Cubic VMoSi from first principles

This crystal was derived from VCoSi (F-43m; itself made from CoSi2 by substitution) by replacing Co by Mo.

We optimised the atoms and lattice with plane-wave PBEsol in GPAW, keeping the symmetry. For comparison we relaxed it with the machine-learned potential PET-OMat-S and PBE+rVV10L (VASP).

Computing times, on virtual CPUs of a shared server
Method | k-points | One run
PBEsol (GPAW) | 12×12×12 | 70 s on 2 CPUs
PBE+rVV10L (VASP) | 12×12×12 | not given
PET-OMat-S | n/a | under 1 s on 1 CPU
One run is the wall time to compute the 3-atom cell from scratch, at fixed geometry with those k-points, plus any analysis of its bands, orbitals and charges, which differs between methods.

A machine-learned potential finds that this structure, once disturbed, distorts and gains at least 652 meV per atom. The density of states is a broadened average over interpolated bands, and can be 20% or more from the value at the Fermi level itself. The Fermi velocity is from interpolated bands, which at times puts it 10 to 20% too low. Bulk VMoSi was computed with parallel spins. At its relaxed geometry under PBEsol, the lower of two antiparallel starts ends about 50 meV per magnetic atom higher, and no other order was tried.

Cubic, F-43m (No. 216), with a = 5.822 Å
Si 4d (1/4, 1/4, 3/4)
V 4c (1/4, 1/4, 1/4)
Mo 4a (0, 0, 0)

At 0 K, PET-OMat-S finds it unstable against strain. In PBEsol it is unstable against its elements.

Formation energy (eV/atom): PBEsol gives 0.404, PET-OMat-S gives 0.429, PBE+rVV10L gives 0.410
Spin moment per atom (μB): PBEsol gives 0.35, PBE+rVV10L gives 0.35
Volume per atom (Å³): PBEsol gives 16.44, PET-OMat-S gives 16.96, PBE+rVV10L gives 16.79
Density of states at E_F (states/eV per atom): PBEsol gives 0.79, PBE+rVV10L gives 0.75
Mean Fermi velocity (10⁵ m/s): PBEsol gives 3.3, PBE+rVV10L gives 3.5

It has no band gap in PBEsol, and the states at the Fermi level are mainly V d and Mo d.